Relaxed structures: MgYCu2

Films of MgYCu2 with (110) faces were cut to different thicknesses. Each has the bulk's composition, and bare surfaces. The in-plane lattice was held at the bulk's, and all atoms relaxed.

MgYCu2 (Fm-3m), relaxed in r2SCAN+D3(BJ)+SOC:
{"group": "Fm-3m", "cell": {"a": 6.563}, "sites": [["Cu", "8c", 0.25, 0.25, 0.25], ["Mg", "4b", 0, 0, 0.5], ["Y", "4a", 0, 0, 0]]}

The (110) surface of MgYCu2 (Fm-3m), 4.6 Å film, relaxed in r2SCAN:
8
Lattice="4.6792 0 0 0 6.6174 0 0 0 15.3191" pbc="T T F"
Y 2.34 3.309 6.284
Mg 2.34 0 6.699
Cu 0 1.43 6.753
Cu 0 5.187 6.753
Cu 2.34 1.879 8.566
Mg 0 3.309 8.62
Cu 2.34 4.739 8.566
Y 0 0 9.035

The (110) surface of MgYCu2 (Fm-3m), 4.6 Å film, relaxed in PBEsol:
8
Lattice="4.6382 0 0 0 6.5594 0 0 0 15.3191" pbc="T T F"
Y 2.319 3.28 6.297
Mg 2.319 0 6.651
Cu 0 1.451 6.777
Cu 0 5.109 6.777
Cu 2.319 1.829 8.542
Cu 2.319 4.73 8.542
Mg 0 3.28 8.668
Y 0 0 9.022

The (110) surface of MgYCu2 (Fm-3m), 4.6 Å film, relaxed in r2SCAN+D3(BJ)+SOC:
8
Lattice="4.6408 0 0 0 6.5631 0 0 0 15.3191" pbc="T T F"
Y 2.32 3.282 6.242
Mg 2.32 0 6.692
Cu 0 1.409 6.769
Cu 0 5.154 6.769
Cu 2.32 1.872 8.55
Mg 0 3.282 8.627
Cu 2.32 4.691 8.55
Y 0 0 9.077

The (110) surface of MgYCu2 (Fm-3m), 7.0 Å film, relaxed in r2SCAN:
12
Lattice="4.6792 0 0 0 6.6174 0 0 0 17.6382" pbc="T T F"
Y 2.34 3.309 6.417
Mg 2.34 0 6.613
Cu 0 1.646 6.665
Cu 0 4.972 6.665
Y 0 0 8.819
Cu 2.34 1.831 8.819
Mg 0 3.309 8.819
Cu 2.34 4.787 8.819
Mg 2.34 0 11.025
Cu 0 1.646 10.973
Cu 0 4.972 10.973
Y 2.34 3.309 11.221

The (110) surface of MgYCu2 (Fm-3m), 7.0 Å film, relaxed in PBEsol:
12
Lattice="4.6382 0 0 0 6.5594 0 0 0 17.6382" pbc="T T F"
Y 2.319 3.28 6.432
Mg 2.319 0 6.615
Cu 0 1.649 6.679
Cu 0 4.911 6.679
Y 0 0 8.819
Cu 2.319 1.812 8.819
Mg 0 3.28 8.819
Cu 2.319 4.748 8.819
Mg 2.319 0 11.023
Cu 0 1.649 10.959
Cu 0 4.911 10.959
Y 2.319 3.28 11.207

The (110) surface of MgYCu2 (Fm-3m), 7.0 Å film, relaxed in r2SCAN+D3(BJ)+SOC:
12
Lattice="4.6408 0 0 0 6.5631 0 0 0 17.6382" pbc="T T F"
Y 2.32 3.282 6.401
Mg 2.32 0 6.611
Cu 0 1.615 6.66
Cu 0 4.948 6.66
Y 0 0 8.819
Cu 2.32 1.824 8.819
Mg 0 3.282 8.819
Cu 2.32 4.739 8.819
Mg 2.32 0 11.027
Cu 0 1.615 10.978
Cu 0 4.948 10.978
Y 2.32 3.282 11.238

The (110) surface of MgYCu2 (Fm-3m), 9.3 Å film, relaxed in r2SCAN:
16
Lattice="4.6792 0 0 0 6.6174 0 0 0 19.9573" pbc="T T F"
Y 2.34 3.309 6.201
Mg 2.34 0 6.53
Cu 0 1.481 6.698
Cu 0 5.136 6.698
Cu 2.34 1.8 8.49
Cu 2.34 4.818 8.49
Mg 0 3.309 8.683
Y 0 0 9.018
Y 2.34 3.309 10.939
Mg 2.34 0 11.274
Cu 0 1.509 11.467
Cu 0 5.108 11.467
Cu 2.34 1.827 13.26
Cu 2.34 4.79 13.26
Mg 0 3.309 13.428
Y 0 0 13.756

The (110) surface of MgYCu2 (Fm-3m), 9.3 Å film, relaxed in PBEsol:
16
Lattice="4.6382 0 0 0 6.5594 0 0 0 19.9573" pbc="T T F"
Y 2.319 3.28 6.276
Mg 2.319 0 6.561
Cu 0 1.582 6.75
Cu 0 4.978 6.75
Cu 2.319 1.765 8.56
Cu 2.319 4.794 8.56
Mg 0 3.28 8.809
Y 0 0 8.971
Y 2.319 3.28 10.987
Mg 2.319 0 11.148
Cu 0 1.514 11.397
Cu 0 5.045 11.397
Cu 2.319 1.698 13.207
Cu 2.319 4.861 13.207
Mg 0 3.28 13.396
Y 0 0 13.682

The (110) surface of MgYCu2 (Fm-3m), 9.3 Å film, relaxed in r2SCAN+D3(BJ)+SOC:
16
Lattice="4.6408 0 0 0 6.5631 0 0 0 19.9573" pbc="T T F"
Y 2.32 3.282 6.186
Mg 2.32 0 6.523
Cu 0 1.465 6.707
Cu 0 5.098 6.707
Cu 2.32 1.786 8.486
Cu 2.32 4.777 8.486
Mg 0 3.282 8.689
Y 0 0 9.03
Y 2.32 3.282 10.927
Mg 2.32 0 11.268
Cu 0 1.496 11.471
Cu 0 5.067 11.471
Cu 2.32 1.817 13.251
Cu 2.32 4.746 13.251
Mg 0 3.282 13.434
Y 0 0 13.771

The (110) surface of MgYCu2 (Fm-3m), 11.6 Å film, relaxed in r2SCAN:
20
Lattice="4.6792 0 0 0 6.6174 0 0 0 22.2764" pbc="T T F"
Y 2.34 3.309 6.343
Mg 2.34 0 6.583
Cu 0 1.544 6.651
Cu 0 5.074 6.651
Cu 2.34 1.801 8.679
Mg 0 3.309 8.748
Cu 2.34 4.817 8.679
Y 0 0 8.887
Mg 2.34 0 11.138
Cu 0 1.697 11.138
Y 2.34 3.309 11.138
Cu 0 4.92 11.138
Y 0 0 13.389
Mg 0 3.309 13.528
Cu 2.34 1.801 13.597
Cu 2.34 4.817 13.597
Cu 0 1.544 15.625
Cu 0 5.074 15.625
Mg 2.34 0 15.694
Y 2.34 3.309 15.934

The (110) surface of MgYCu2 (Fm-3m), 11.6 Å film, relaxed in PBEsol:
20
Lattice="4.6382 0 0 0 6.5594 0 0 0 22.2764" pbc="T T F"
Y 2.319 3.28 6.383
Mg 2.319 0 6.594
Cu 0 1.576 6.694
Cu 0 4.984 6.694
Cu 2.319 1.772 8.701
Cu 2.319 4.787 8.701
Mg 0 3.28 8.796
Y 0 0 8.89
Mg 2.319 0 11.138
Cu 0 1.672 11.138
Y 2.319 3.28 11.138
Cu 0 4.887 11.138
Y 0 0 13.386
Mg 0 3.28 13.48
Cu 2.319 1.772 13.575
Cu 2.319 4.787 13.575
Cu 0 1.576 15.583
Cu 0 4.984 15.583
Mg 2.319 0 15.682
Y 2.319 3.28 15.893

The (110) surface of MgYCu2 (Fm-3m), 11.6 Å film, relaxed in r2SCAN+D3(BJ)+SOC:
20
Lattice="4.6408 0 0 0 6.5631 0 0 0 22.2764" pbc="T T F"
Y 2.32 3.282 6.339
Mg 2.32 0 6.589
Cu 0 1.522 6.661
Cu 0 5.042 6.661
Cu 2.32 1.788 8.689
Cu 2.32 4.775 8.689
Mg 0 3.282 8.756
Y 0 0 8.9
Mg 2.32 0 11.138
Cu 0 1.685 11.138
Y 2.32 3.282 11.138
Cu 0 4.878 11.138
Y 0 0 13.377
Mg 0 3.282 13.52
Cu 2.32 1.788 13.587
Cu 2.32 4.775 13.587
Cu 0 1.522 15.616
Cu 0 5.042 15.616
Mg 2.32 0 15.688
Y 2.32 3.282 15.938
